Relaxed structures: TiSiGe

Films of TiSiGe with (010) faces were cut to different thicknesses. Each has the bulk's composition, and bare surfaces. Indices refer to the conventional cell of the ordered crystal (Fdd2). The in-plane lattice was held at the bulk's, and all atoms relaxed.

The (010) surface of TiSiGe (Fdd2), 4.3 Å film, relaxed in r2SCAN (VASP):
6
Lattice="4.8756 -0.0057 0 -2.3964 4.2461 0 0 0 15.1576" pbc="T T F"
Ge 0.193 2.925 6.222
Si 2.247 1.298 6.628
Ti 0.039 0.017 6.724
Ti -1.159 2.14 8.433
Si 1.049 3.421 8.529
Ge 1.391 0.802 8.936

The (010) surface of TiSiGe (Fdd2), 6.5 Å film, relaxed in r2SCAN (VASP):
9
Lattice="4.8756 -0.0057 0 -2.3964 4.2461 0 0 0 17.3151" pbc="T T F"
Ge 0.078 2.807 6.379
Si 2.423 1.447 6.479
Ti 2.453 4.227 6.511
Ge 1.274 0.678 8.658
Ti -1.195 2.121 8.658
Si 1.21 3.56 8.658
Ti 1.238 2.149 10.804
Si -1.23 3.545 10.836
Ge 3.707 0.67 10.936

The (010) surface of TiSiGe (Fdd2), 8.6 Å film, relaxed in r2SCAN (VASP):
12
Lattice="4.8756 -0.0057 0 -2.3964 4.2461 0 0 0 19.4726" pbc="T T F"
Ge 0.214 2.897 6.37
Si 2.272 1.337 6.523
Ti 4.869 0.001 6.595
Ti -1.193 2.142 8.547
Ge 1.261 0.721 8.708
Si 1.213 3.5 8.65
Ge 3.699 0.718 10.765
Si -1.224 3.503 10.822
Ti 1.245 2.14 10.926
Ti 2.431 0.004 12.878
Si -0.165 1.34 12.95
Ge 2.652 2.894 13.102

The (010) surface of TiSiGe (Fdd2), 10.8 Å film, relaxed in r2SCAN (VASP):
15
Lattice="4.8756 -0.0057 0 -2.3964 4.2461 0 0 0 21.6302" pbc="T T F"
Ge 0.062 2.794 6.365
Si 2.44 1.444 6.487
Ti 2.454 4.226 6.515
Ge 1.262 0.704 8.634
Si 1.21 3.519 8.62
Ti -1.198 2.136 8.654
Ge 3.699 0.682 10.815
Ti 1.226 2.128 10.815
Si -1.21 3.553 10.815
Si 0.006 1.46 13.01
Ge 2.485 2.796 12.996
Ti 0.031 4.237 12.976
Ti 0 0.029 15.115
Si 2.418 1.406 15.143
Ge 0.075 2.816 15.265
